Relaxed structures: SiO2

In SiO2, a fraction x of the Si atoms was replaced by C. Every composition used one cell of 12 atoms with 4 of these sites, and the atoms and the lattice relaxed.

Si3CO8 (P1), relaxed in PBEsol:
12
Lattice="4.645 0.0576 -0.2158 -1.4003 6.4455 0.1901 -1.0387 -3.3094 5.6073" pbc="T T T"
C 4.459 0.095 -0.122
O 0.373 3.655 0.343
O 3.907 1.257 0.384
O 0.873 -0.346 0.904
Si 0.787 5.123 0.95
Si -0.204 2.521 1.38
O 3.182 3.249 1.893
O 0.897 2.229 2.55
O 1.267 4.882 2.501
Si 1.942 3.437 2.889
O -2.116 3.368 4.62
O 1.005 2.288 5.612

Si3CO8 (P1), relaxed in r2SCAN:
12
Lattice="4.6336 0.054 -0.2172 -1.4018 6.4321 0.1863 -1.0358 -3.3047 5.6013" pbc="T T T"
C 4.449 0.091 -0.124
O 3.898 1.247 0.389
O 0.359 3.647 0.352
O 0.876 -0.35 0.894
Si 0.782 5.11 0.942
Si -0.212 2.512 1.379
O 3.171 3.23 1.894
O 0.891 2.236 2.539
O 1.269 4.865 2.481
Si 1.938 3.43 2.883
O -2.123 3.367 4.611
O 0.999 2.275 5.603

SiC3O8 (C2), relaxed in PBEsol:
{"group": "C2", "cell": {"a": 5.882, "b": 11.075, "c": 4.09, "beta": 116.13}, "sites": [["C", "2b", 0, 0.0147, 0.5], ["C", "4c", 0.1421, 0.3707, 0.3213], ["O", "2a", 0, 0.4362, 0], ["O", "2b", 0, 0.3252, 0.5], ["O", "4c", 0.125, 0.085, 0.8003], ["O", "4c", 0.1739, 0.9443, 0.4298], ["O", "4c", 0.2343, 0.265, 0.2448], ["Si", "2a", 0, 0.1717, 0]]}
